Relaxed structures: Ga5Al2PAs6

One point defect at a time was put into Ga5Al2PAs6: As vacancy (site 1 of 6); P interstitial. The perfect cell has 42 atoms. Its lattice was held, and the atoms relaxed.

Ga5Al2PAs6 (R3m), relaxed in PBE:
{"group": "R3m", "cell": {"a": 4.035, "c": 69.183}, "sites": [["Al", "3a", 0, 0, 0.4279], ["Al", "3a", 0, 0, 0.5719], ["As", "3a", 0, 0, 0.1065], ["As", "3a", 0, 0, 0.2505], ["As", "3a", 0, 0, 0.392], ["As", "3a", 0, 0, 0.536], ["As", "3a", 0, 0, 0.8213], ["As", "3a", 0, 0, 0.9653], ["Ga", "3a", 0, 0, 0.0012], ["Ga", "3a", 0, 0, 0.1425], ["Ga", "3a", 0, 0, 0.2865], ["Ga", "3a", 0, 0, 0.7131], ["Ga", "3a", 0, 0, 0.8571], ["P", "3a", 0, 0, 0.6786]]}

A neutral As vacancy (site 1 of 6) in Ga5Al2PAs6 (R3m), 42-atom cell, relaxed in PBE:
41
Lattice="-6.0529 -3.4947 0 6.0529 -3.4947 0 2.0177 1.1649 23.0611" pbc="T T T"
Ga -2.094 -3.411 0.038
P -0.053 -2.277 0.741
P 3.983 -2.265 0.724
P 1.954 -5.765 0.758
Ga -0.054 -2.305 3.146
Ga 3.999 -2.269 3.135
Ga 1.996 -5.797 3.161
As -0.029 -4.63 4.009
As 4.002 -4.61 4.001
As 1.974 -1.138 4.005
Al -0.02 -4.644 6.507
Al 4.015 -4.636 6.501
Al 1.994 -1.15 6.504
As -2.038 -3.476 7.33
As 1.999 -3.479 7.339
As 6.034 -3.48 7.343
Ga -2.023 -3.492 9.842
Ga 2.012 -3.494 9.846
Ga 6.046 -3.497 9.851
As 2.012 -5.826 10.692
As -0.001 -2.335 10.702
As 4.03 -2.328 10.692
Ga -4.035 -2.35 13.192
Ga 0.015 -2.353 13.209
Ga 4.043 -2.335 13.192
As -2.01 -1.18 14.019
As 0.007 -4.69 14.07
As 2.032 -1.175 14.066
Al -1.944 -1.224 16.504
Al -0.008 -4.739 16.582
Al 2.051 -1.153 16.575
As 2.044 -3.532 17.284
As -1.964 -3.507 17.43
As 0.018 -0.081 17.465
Ga 2.316 -3.682 19.719
Ga -1.659 -3.23 19.995
Ga -0.066 -0.492 20.051
As -4.07 -2.468 20.596
As 4.129 -2.252 20.592
Ga 1.969 -5.765 23.04
Ga 3.976 -2.284 23.04

A neutral P interstitial in Ga5Al2PAs6 (R3m), 42-atom cell, relaxed in PBE:
43
Lattice="-6.0529 -3.4947 0 6.0529 -3.4947 0 2.0177 1.1649 23.0611" pbc="T T T"
Ga 5.97 -3.524 0.044
Ga -2.098 -3.53 0.05
Ga 1.947 -3.525 0.051
P 1.921 -5.862 0.767
P -0.079 -2.365 0.754
P 3.959 -2.359 0.801
Ga 1.876 -5.85 3.133
Ga -0.112 -2.384 3.117
Ga 3.916 -2.341 3.184
As 3.907 -4.716 3.907
As -0.114 -4.678 4.04
As 1.876 -1.195 3.979
Al -2.245 -1.586 6.306
Al 1.815 -1.477 6.416
Al -0.07 -4.402 6.508
As -2.311 -3.821 7.403
As 2.137 -3.691 7.379
P -0.309 -1.594 7.505
As 0.553 -6.479 7.677
Ga -1.974 -3.458 9.882
Ga 2.125 -3.479 9.885
Ga 6.228 -3.345 10.098
As 0.085 -2.277 10.667
As 4.109 -2.278 10.765
As -3.866 -2.236 10.897
Ga 0.089 -2.318 13.166
Ga 4.108 -2.308 13.243
Ga -3.911 -2.284 13.341
As 0.073 -4.63 14.067
As 2.085 -1.151 14.07
As -1.889 -1.133 14.103
Al 0.024 -4.644 16.533
Al 2.042 -1.163 16.534
Al -1.971 -1.151 16.557
As -1.999 -3.489 17.345
As 2.043 -3.491 17.345
As 0.034 0.016 17.355
Ga -2.045 -3.509 19.816
Ga 1.992 -3.505 19.818
Ga 6.032 -3.505 19.82
As 1.985 -5.837 20.641
As -0.034 -2.345 20.641
As 4.008 -2.345 20.643
